Relaxed structures: Zr4AsN2S

In Zr4AsN2S, every N atom was replaced by C or O. Each began in the structure of Zr4AsN2S, and the atoms and the lattice relaxed within its symmetry.

Zr4AsN2S (P-6m2), relaxed in revTPSS (VASP):
{"group": "P-6m2", "cell": {"a": 3.4, "c": 12.191}, "sites": [["As", "1e", "2/3", "1/3", 0], ["N", "2h", "1/3", "2/3", 0.2539], ["S", "1b", 0, 0, 0.5], ["Zr", "2g", 0, 0, 0.1565], ["Zr", "2i", "2/3", "1/3", 0.3515]]}

Zr4AsC2S (P-6m2), relaxed in PBEsol (our DFT code):
{"group": "P-6m2", "cell": {"a": 3.403, "c": 12.369}, "sites": [["As", "1e", "2/3", "1/3", 0], ["C", "2h", "1/3", "2/3", 0.2555], ["S", "1b", 0, 0, 0.5], ["Zr", "2g", 0, 0, 0.1549], ["Zr", "2i", "2/3", "1/3", 0.355]]}

Zr4AsC2S (P-6m2), relaxed in revTPSS (VASP):
{"group": "P-6m2", "cell": {"a": 3.424, "c": 12.447}, "sites": [["As", "1e", "2/3", "1/3", 0], ["C", "2h", "1/3", "2/3", 0.255], ["S", "1b", 0, 0, 0.5], ["Zr", "2g", 0, 0, 0.1543], ["Zr", "2i", "2/3", "1/3", 0.3539]]}

Zr4AsO2S (P-6m2), relaxed in PBEsol (our DFT code):
{"group": "P-6m2", "cell": {"a": 3.403, "c": 11.928}, "sites": [["As", "1e", "2/3", "1/3", 0], ["O", "2h", "1/3", "2/3", 0.2534], ["S", "1b", 0, 0, 0.5], ["Zr", "2g", 0, 0, 0.1563], ["Zr", "2i", "2/3", "1/3", 0.3537]]}

Zr4AsC2S (P-6m2), held on the lattice of Zr4AsN2S, relaxed in r2SCAN (our DFT code):
{"group": "P-6m2", "cell": {"a": 3.428, "c": 12.111}, "sites": [["As", "1e", "2/3", "1/3", 0], ["C", "2h", "1/3", "2/3", 0.2549], ["S", "1b", 0, 0, 0.5], ["Zr", "2g", 0, 0, 0.1525], ["Zr", "2i", "2/3", "1/3", 0.3543]]}

Zr4AsC2S (P-6m2), held on the lattice of Zr4AsN2S, relaxed in PBEsol (our DFT code):
{"group": "P-6m2", "cell": {"a": 3.377, "c": 12.11}, "sites": [["As", "1e", "2/3", "1/3", 0], ["C", "2h", "1/3", "2/3", 0.2553], ["S", "1b", 0, 0, 0.5], ["Zr", "2g", 0, 0, 0.154], ["Zr", "2i", "2/3", "1/3", 0.3557]]}
